Relaxed structures: Ca2Zn3O5

Hydrostatic pressure was applied to Ca2Zn3O5. The atoms and the lattice relaxed at each pressure.

Ca2Zn3O5 (Immm), at 4 GPa, relaxed in PBE (VASP):
{"group": "Immm", "cell": {"a": 3.149, "b": 4.182, "c": 18.142}, "sites": [["Ca", "4i", 0, 0, 0.3967], ["O", "2d", 0, 0.5, 0], ["O", "4i", 0, 0, 0.1055], ["O", "4j", 0, 0.5, 0.2124], ["Zn", "2a", 0, 0, 0], ["Zn", "4i", 0, 0, 0.2141]]}

Ca2Zn3O5 (Immm), at 8 GPa, relaxed in PBE (VASP):
{"group": "Immm", "cell": {"a": 3.099, "b": 4.134, "c": 18.088}, "sites": [["Ca", "4i", 0, 0, 0.3967], ["O", "2d", 0, 0.5, 0], ["O", "4i", 0, 0, 0.1055], ["O", "4j", 0, 0.5, 0.2116], ["Zn", "2a", 0, 0, 0], ["Zn", "4i", 0, 0, 0.2137]]}

Ca2Zn3O5 (Immm), at 16 GPa, relaxed in PBE (VASP):
{"group": "Immm", "cell": {"a": 3.013, "b": 4.06, "c": 17.986}, "sites": [["Ca", "4i", 0, 0, 0.3967], ["O", "2d", 0, 0.5, 0], ["O", "4i", 0, 0, 0.1054], ["O", "4j", 0, 0.5, 0.2105], ["Zn", "2a", 0, 0, 0], ["Zn", "4i", 0, 0, 0.2132]]}
